Crystal record: W5Ru3 (P4/mmm)

W5Ru3 was modelled from Ta5Ru3 (P4/mmm) by replacing Ta by W.

Structure relaxed by r2SCAN in our DFT code. Also run on that structure: the hybrid HSE06 (our DFT code). Relaxed separately: PBEsol (our DFT code) and the machine-learned potential MACE-MPA-0.

Computing times, on virtual CPUs of a shared AMD EPYC server
Method | k-points | One run
r2SCAN (our DFT code) | 11×11×3 | 49 s on 1 CPU
r2SCAN (GPAW) | 11×11×3 | not given
PBEsol (our DFT code) | 11×11×3 | 32 s on 1 CPU
TASK (VASP) | 11×11×3 | not given
r2SCAN+SOC (our DFT code) | 11×11×3 | 2.5 min on 6 CPUs
HSE06 (our DFT code) | 9×9×3 | 53 s on 4 CPUs
HSEsol (our DFT code) | 9×9×3 | 54 s on 4 CPUs
MACE-MPA-0 | n/a | under 1 s on 1 CPU
One run is the wall time to compute the 8-atom cell from scratch, at fixed geometry with those k-points, plus any analysis of its bands, orbitals and charges, which differs between methods.

A machine-learned potential finds that this structure, once disturbed, distorts and gains at least 105 meV per atom. HSE06 tends to make a metal's bands too wide and its moments too large, so a GGA is often nearer to measurement. The density of states is a broadened average over interpolated bands, and can be 20% or more from the value at the Fermi level itself.

{"space_group": "P4/mmm (No. 123)", "abc_angstrom": [3.144, 3.144, 12.352], "angles": [90, 90, 90], "sites": [["Ru", "1b", 0, 0, 0.5], ["Ru", "2h", 0.5, 0.5, 0.1186], ["W", "1a", 0, 0, 0], ["W", "2g", 0, 0, 0.2522], ["W", "2h", 0.5, 0.5, 0.3692]]}

Method | Formation energy (eV/atom) | Volume per atom (Å³) | Density of states at E_F (states/eV per atom)
r2SCAN | 0.292 | 15.27 | 1.24
HSE06 | n/a | n/a | 0.80
PBEsol | 0.294 | 15.04 | 1.38
MACE-MPA-0 | 0.241 | 15.12 | n/a

It has no band gap in r2SCAN, and the states at the Fermi level are mainly W d and Ru d. It has none in HSE06 or HSEsol either.

At 0 K, PBEsol finds it unstable against strain. In r2SCAN it is unstable against its elements.